Relaxed structures: PdNiGe

Biaxial strain was applied to PdNiGe in the (001) plane. Positive strain is tensile. Indices refer to the conventional cell of the ordered crystal (P4/nmm). The atoms and the rest of the lattice relaxed, so that the only stress is the imposed one.

PdNiGe (P4/nmm), -1.5% biaxial strain in the (001) plane, relaxed in PBEsol (GPAW):
{"group": "P4/nmm", "origin": 2, "cell": {"a": 3.532, "c": 6.3}, "sites": [["Ge", "2c", 0.25, 0.25, 0.7535], ["Ni", "2a", 0.25, 0.75, 0], ["Pd", "2c", 0.25, 0.25, 0.3625]]}

PdNiGe (P4/nmm), +1.5% biaxial strain in the (001) plane, relaxed in PBEsol (GPAW):
{"group": "P4/nmm", "origin": 2, "cell": {"a": 3.64, "c": 6.132}, "sites": [["Ge", "2c", 0.25, 0.25, 0.755], ["Ni", "2a", 0.25, 0.75, 0], ["Pd", "2c", 0.25, 0.25, 0.3576]]}

PdNiGe (P4/nmm), +3% biaxial strain in the (001) plane, relaxed in PBEsol (GPAW):
{"group": "P4/nmm", "origin": 2, "cell": {"a": 3.694, "c": 6.055}, "sites": [["Ge", "2c", 0.25, 0.25, 0.7561], ["Ni", "2a", 0.25, 0.75, 0], ["Pd", "2c", 0.25, 0.25, 0.3552]]}

PdNiGe (P4/nmm), +3% biaxial strain in the (001) plane, other dimensions held, relaxed in PBEsol (GPAW):
{"group": "P4/nmm", "origin": 2, "cell": {"a": 3.694, "c": 6.213}, "sites": [["Ge", "2c", 0.25, 0.25, 0.756], ["Ni", "2a", 0.25, 0.75, 0], ["Pd", "2c", 0.25, 0.25, 0.3581]]}
